Pd6AlBi (P4/mmm)

This crystal was built from Ni6AlBi (P4/mmm; itself made from Ni3Ge by substitution) by replacing Ni by Pd.

GPAW relaxed the cell in PBEsol, with GPAW's PBE PAW data sets, plane waves to 650 eV, Gaussian smearing of 0.1 eV. A copy was also relaxed with the machine-learned potential PET-OMat-S.

Computing times, on virtual CPUs of a shared server
Method | k-points | One run
PBEsol (GPAW) | 10×10×5 | 2.3 min on 8 CPUs
PET-OMat-S | n/a | under 1 s on 1 CPU
One run is the wall time to compute the 8-atom cell from scratch, at fixed geometry with those k-points, plus any analysis of its bands, orbitals and charges, which differs between methods.

The density of states is a broadened average over interpolated bands, and can be 20% or more from the value at the Fermi level itself. The orbitals' densities at the program's own Fermi level add up to more than the PBEsol density of states. Two such values in three are over 10% too low, and some by half.

The crystal is tetragonal (P4/mmm). Its primitive cell in extended XYZ format, in Å:
8
Lattice="3.9693 0 0 0 3.9693 0 0 0 7.8936" pbc="T T T"
Al 0 0 3.947
Pd 0 1.985 2.1
Pd 1.985 1.985 0
Pd 1.985 0 2.1
Pd 0 1.985 5.794
Pd 1.985 1.985 3.947
Pd 1.985 0 5.794
Bi 0 0 0

Property | Method and value
Formation energy (eV/atom) | PBEsol gives −0.466, PET-OMat-S gives −0.451
Volume per atom (Å³) | PBEsol gives 15.55, PET-OMat-S gives 16.27
Bulk modulus (GPa) | PET-OMat-S gives 141
Density of states at E_F (states/eV per atom) | PBEsol gives 0.31

It has no band gap in PBEsol, and the states at the Fermi level are mainly Pd d.

At 0 K, PET-OMat-S finds a vibration that is very soft or unstable.